Relaxed structures: La5Pt2Sn

In La5Pt2Sn, one La atom in 20 (3-fold site) was replaced by K, Sr or Y. All runs used one cell of 32 atoms, in which the atoms and the lattice relaxed.

La5Pt2Sn (Fmmm), relaxed in r2SCAN:
{"group": "Fmmm", "cell": {"a": 11.683, "b": 11.709, "c": 13.978}, "sites": [["La", "8e", 0.25, 0.25, 0], ["La", "16m", 0, 0.1596, 0.1372], ["La", "16n", 0.1597, 0, 0.3625], ["Pt", "8g", 0.1375, 0, 0], ["Pt", "8h", 0, 0.137, 0.5], ["Sn", "8f", 0.25, 0.25, 0.25]]}

La5Pt2Sn (Fmmm), relaxed in PBEsol:
{"group": "Fmmm", "cell": {"a": 11.485, "b": 11.518, "c": 13.721}, "sites": [["La", "8e", 0.25, 0.25, 0], ["La", "16m", 0, 0.1613, 0.1388], ["La", "16n", 0.1615, 0, 0.3609], ["Pt", "8g", 0.1338, 0, 0], ["Pt", "8h", 0, 0.1334, 0.5], ["Sn", "8f", 0.25, 0.25, 0.25]]}

La5Pt2Sn (Fmmm), relaxed in r2SCAN+rVV10:
{"group": "Fmmm", "cell": {"a": 11.616, "b": 11.648, "c": 13.857}, "sites": [["La", "8e", 0.25, 0.25, 0], ["La", "16m", 0, 0.1597, 0.1381], ["La", "16n", 0.1598, 0, 0.3615], ["Pt", "8g", 0.1369, 0, 0], ["Pt", "8h", 0, 0.1363, 0.5], ["Sn", "8f", 0.25, 0.25, 0.25]]}

K substituting for La (3-fold site) in La5Pt2Sn (Fmmm), 1 in 20, relaxed in r2SCAN:
32
Lattice="-4.1766 -4.1766 -7.0763 -4.1017 -4.1017 6.9878 -8.2648 8.2648 0" pbc="T T T"
La -5.496 -1.364 -5.199
La -11.093 1.304 -5.151
Sn -4.137 -4.122 -3.551
Sn -8.255 -0.005 -3.551
La -7.019 -2.887 -2.075
La -11.067 -1.266 -2.025
La -13.664 1.33 -2.025
La -2.747 -1.379 -1.896
La -5.511 1.385 -1.896
La -9.656 2.741 -1.88
Pt -7.174 -5.377 -0.207
Pt -9.509 -3.041 -0.207
Pt -5.226 -1.094 -0.191
La -12.349 -4.06 -0.085
Pt -13.529 -1.132 -0.057
La -16.457 0.048 -0.085
Pt -11.299 1.099 -0.052
Pt -2.969 1.164 -0.022
Pt -7.127 2.977 0.014
Pt -9.42 5.27 0.014
La -4.366 -3.998 0.051
La -8.13 -0.234 0.051
La -11.07 -1.262 1.846
La -13.66 1.328 1.846
La -9.606 2.792 1.834
La -2.758 -1.314 1.897
La -5.446 1.375 1.897
K -7.031 -2.898 2.096
Sn -8.301 0.084 3.504
Sn -12.313 4.096 3.504
La -5.496 -1.364 4.983
La -11.089 1.309 5.112

K substituting for La (3-fold site) in La5Pt2Sn (Fmmm), 1 in 20, relaxed in PBEsol:
32
Lattice="-4.0945 -4.0945 -6.9364 -4.0425 -4.0425 6.875 -8.1309 8.1309 0" pbc="T T T"
La -5.41 -1.344 -5.074
La -10.892 1.304 -5.016
Sn -4.059 -4.054 -3.473
Sn -8.119 0.006 -3.473
La -6.861 -2.796 -2.041
La -10.874 -1.256 -1.986
La -13.452 1.322 -1.986
La -2.691 -1.367 -1.885
La -5.432 1.374 -1.885
La -9.491 2.706 -1.865
Pt -7.08 -5.245 -0.178
Pt -9.31 -3.015 -0.178
Pt -5.11 -1.045 -0.172
La -12.156 -4.006 -0.058
La -16.202 0.04 -0.058
Pt -13.284 -1.088 -0.039
Pt -11.132 1.065 -0.037
Pt -2.954 1.111 -0.027
Pt -7.043 2.968 0.019
Pt -9.229 5.153 0.019
La -4.278 -3.943 0.068
La -8.009 -0.212 0.068
La -9.465 2.731 1.837
La -10.877 -1.264 1.852
La -2.711 -1.308 1.885
La -13.461 1.319 1.852
La -5.373 1.354 1.885
K -6.905 -2.84 2.086
Sn -8.156 0.081 3.455
Sn -12.116 4.04 3.455
La -5.4 -1.335 4.901
La -10.889 1.307 5.003

K substituting for La (3-fold site) in La5Pt2Sn (Fmmm), 1 in 20, relaxed in r2SCAN+rVV10:
32
Lattice="-4.1484 -4.1484 -7.0056 -4.0829 -4.0829 6.9284 -8.2203 8.2203 0" pbc="T T T"
La -5.452 -1.342 -5.124
La -11.026 1.305 -5.084
Sn -4.111 -4.101 -3.51
Sn -8.211 -0.001 -3.51
La -6.969 -2.858 -2.065
La -11.013 -1.264 -2.01
La -13.594 1.318 -2.01
La -2.735 -1.37 -1.896
La -5.48 1.375 -1.896
La -9.595 2.735 -1.872
Pt -7.14 -5.331 -0.193
Pt -9.441 -3.03 -0.193
Pt -5.192 -1.082 -0.178
La -12.279 -4.055 -0.069
La -16.386 0.052 -0.069
Pt -13.45 -1.12 -0.05
Pt -11.237 1.093 -0.045
Pt -2.956 1.154 -0.021
Pt -7.09 2.968 0.014
Pt -9.363 5.24 0.014
La -4.342 -3.985 0.054
La -8.095 -0.232 0.054
La -11.012 -1.261 1.849
La -13.591 1.319 1.849
La -9.552 2.779 1.835
La -2.75 -1.311 1.895
La -5.421 1.36 1.895
K -6.988 -2.878 2.085
Sn -8.254 0.079 3.476
Sn -12.251 4.077 3.476
La -5.46 -1.35 4.926
La -11.021 1.309 5.058

Sr substituting for La (3-fold site) in La5Pt2Sn (Fmmm), 1 in 20, relaxed in r2SCAN:
32
Lattice="-4.1582 -4.1582 -7.0336 -4.1354 -4.1354 7.0065 -8.2515 8.2515 0" pbc="T T T"
La -5.509 -1.383 -5.12
La -11.116 1.262 -5.115
Sn -4.147 -4.141 -3.518
Sn -8.266 -0.021 -3.518
La -11.07 -1.309 -1.962
La -13.686 1.307 -1.962
La -7.012 -2.887 -1.942
La -2.767 -1.333 -1.909
La -5.459 1.359 -1.909
La -9.636 2.741 -1.909
Pt -7.169 -5.365 -0.069
Pt -9.491 -3.043 -0.069
Pt -5.253 -1.128 -0.087
La -12.399 -4.072 -0.017
La -4.223 -4.043 -0.002
Pt -13.545 -1.167 -0.014
La -8.168 -0.098 -0.002
La -16.449 -0.022 -0.017
Pt -11.288 1.09 -0.014
Pt -2.991 1.135 -0.01
Pt -7.141 2.964 0.004
Pt -9.413 5.236 0.004
La -11.059 -1.31 1.898
La -2.783 -1.312 1.908
La -13.687 1.319 1.898
La -5.438 1.342 1.908
La -9.616 2.762 1.889
Sr -7 -2.874 1.999
Sn -8.282 0.022 3.514
Sn -12.356 4.096 3.514
La -5.488 -1.362 5.071
La -11.112 1.266 5.1

Sr substituting for La (3-fold site) in La5Pt2Sn (Fmmm), 1 in 20, relaxed in PBEsol:
32
Lattice="-4.0825 -4.0825 -6.9056 -4.0632 -4.0632 6.8828 -8.123 8.123 0" pbc="T T T"
La -5.421 -1.36 -5.008
La -10.902 1.282 -4.992
Sn -4.071 -4.068 -3.452
Sn -8.13 -0.009 -3.452
La -6.861 -2.799 -1.931
La -10.879 -1.294 -1.94
La -2.717 -1.33 -1.9
La -13.479 1.305 -1.94
La -5.391 1.345 -1.9
La -9.475 2.71 -1.895
Pt -7.071 -5.233 -0.062
Pt -9.294 -3.009 -0.062
Pt -5.135 -1.073 -0.082
La -12.195 -4.023 -0.015
La -4.14 -3.997 0.008
Pt -13.289 -1.105 -0.012
La -8.058 -0.078 0.008
La -16.207 -0.011 -0.015
Pt -11.122 1.062 -0.01
Pt -2.971 1.09 -0.017
Pt -7.049 2.963 0.005
Pt -9.221 5.136 0.005
La -10.871 -1.3 1.889
La -2.734 -1.306 1.894
La -13.484 1.314 1.889
La -5.368 1.327 1.894
La -9.46 2.725 1.882
Sr -6.867 -2.806 1.975
Sn -8.138 0.029 3.452
Sn -12.156 4.047 3.452
La -5.392 -1.33 4.965
La -10.898 1.286 4.981

Sr substituting for La (3-fold site) in La5Pt2Sn (Fmmm), 1 in 20, relaxed in r2SCAN+rVV10:
32
Lattice="-4.13 -4.13 -6.9736 -4.1103 -4.1103 6.9502 -8.208 8.208 0" pbc="T T T"
La -5.465 -1.361 -5.06
La -11.037 1.275 -5.057
Sn -4.119 -4.116 -3.488
Sn -8.22 -0.015 -3.488
La -11.012 -1.302 -1.954
La -13.614 1.3 -1.954
La -6.955 -2.851 -1.941
La -2.758 -1.332 -1.909
La -5.436 1.346 -1.909
La -9.571 2.741 -1.902
Pt -7.128 -5.315 -0.063
Pt -9.419 -3.024 -0.063
Pt -5.215 -1.111 -0.081
La -12.323 -4.069 -0.015
La -4.198 -4.039 0.005
Pt -13.457 -1.145 -0.013
La -8.143 -0.094 0.005
La -16.381 -0.011 -0.015
Pt -11.224 1.088 -0.011
Pt -2.977 1.127 -0.012
Pt -7.101 2.963 0.005
Pt -9.349 5.212 0.005
La -11.003 -1.305 1.898
La -2.775 -1.31 1.906
La -13.617 1.309 1.898
La -5.414 1.329 1.906
La -9.552 2.76 1.889
Sr -6.952 -2.848 1.993
Sn -8.232 0.023 3.485
Sn -12.289 4.08 3.485
La -5.443 -1.339 5.015
La -11.034 1.278 5.045

Y substituting for La (3-fold site) in La5Pt2Sn (Fmmm), 1 in 20, relaxed in r2SCAN:
32
Lattice="-4.1447 -4.1447 -6.9902 -4.1323 -4.1323 6.9756 -8.2234 8.2234 0" pbc="T T T"
La -5.46 -1.348 -5.072
La -11.105 1.23 -5.089
Sn -4.143 -4.132 -3.5
Sn -8.243 -0.031 -3.5
La -6.999 -2.887 -1.898
La -11.027 -1.334 -1.922
La -2.788 -1.28 -1.947
La -13.669 1.309 -1.922
La -5.392 1.324 -1.947
La -9.616 2.719 -1.909
Pt -7.143 -5.258 0.025
La -12.401 -4.076 -0.013
La -4.158 -4.008 0
Pt -9.37 -3.031 0.025
Pt -13.522 -1.187 -0.034
Pt -5.283 -1.171 0.044
La -16.411 -0.066 -0.013
La -8.12 -0.046 0
Pt -11.251 1.084 -0.001
Pt -3.003 1.108 0.005
Pt -7.116 2.957 -0.008
Pt -9.378 5.219 -0.008
Y -6.991 -2.88 1.86
La -11.003 -1.337 1.902
La -2.794 -1.307 1.921
La -13.672 1.332 1.902
La -5.419 1.318 1.921
La -9.603 2.732 1.919
Sn -4.17 -4.103 3.469
Sn -8.214 -0.059 3.469
La -5.497 -1.386 5.039
La -11.098 1.237 5.033

Y substituting for La (3-fold site) in La5Pt2Sn (Fmmm), 1 in 20, relaxed in PBEsol:
32
Lattice="-4.0628 -4.0628 -6.8605 -4.0631 -4.0631 6.8609 -8.0954 8.0954 0" pbc="T T T"
La -5.364 -1.316 -4.95
La -10.883 1.26 -4.967
Sn -4.062 -4.059 -3.43
Sn -8.106 -0.014 -3.43
La -6.832 -2.784 -1.882
La -10.839 -1.324 -1.901
La -2.742 -1.275 -1.928
La -13.467 1.304 -1.901
La -5.323 1.305 -1.928
La -9.45 2.693 -1.89
Pt -7.03 -5.132 0.039
La -12.192 -4.029 0.005
La -4.069 -3.986 -0.001
Pt -9.18 -2.983 0.039
Pt -13.263 -1.12 -0.023
Pt -5.161 -1.113 0.039
La -16.172 -0.049 0.005
La -8.034 -0.021 -0.001
Pt -11.089 1.054 0.01
Pt -2.98 1.068 0.01
Pt -7.024 2.954 -0.009
Pt -9.189 5.119 -0.009
Y -6.835 -2.787 1.856
La -10.826 -1.324 1.903
La -2.748 -1.306 1.911
La -13.467 1.317 1.903
La -5.353 1.3 1.911
La -9.441 2.702 1.916
Sn -4.104 -4.026 3.414
Sn -8.074 -0.056 3.414
La -10.883 1.261 4.917
La -5.389 -1.341 4.961

Y substituting for La (3-fold site) in La5Pt2Sn (Fmmm), 1 in 20, relaxed in r2SCAN+rVV10:
32
Lattice="-4.1147 -4.1147 -6.9325 -4.1073 -4.1073 6.9237 -8.1834 8.1834 0" pbc="T T T"
La -5.417 -1.325 -5.014
La -11.027 1.248 -5.032
Sn -4.114 -4.105 -3.469
Sn -8.197 -0.022 -3.469
La -6.938 -2.846 -1.896
La -10.972 -1.325 -1.916
La -2.781 -1.277 -1.941
La -13.6 1.303 -1.916
La -5.369 1.311 -1.941
La -9.55 2.725 -1.905
Pt -7.096 -5.214 0.03
La -12.327 -4.069 -0.007
La -4.127 -4.012 0.001
Pt -9.305 -3.004 0.03
Pt -13.438 -1.163 -0.028
Pt -5.245 -1.154 0.04
La -16.344 -0.052 -0.007
La -8.104 -0.036 0.001
Pt -11.188 1.087 0.003
Pt -2.988 1.104 0.008
Pt -7.08 2.956 -0.008
Pt -9.319 5.195 -0.008
Y -6.935 -2.843 1.863
La -10.952 -1.327 1.904
La -2.787 -1.305 1.92
La -13.602 1.323 1.904
La -5.397 1.304 1.92
La -9.539 2.736 1.921
Sn -4.147 -4.075 3.445
Sn -8.167 -0.056 3.445
La -5.449 -1.357 4.998
La -11.022 1.253 4.978
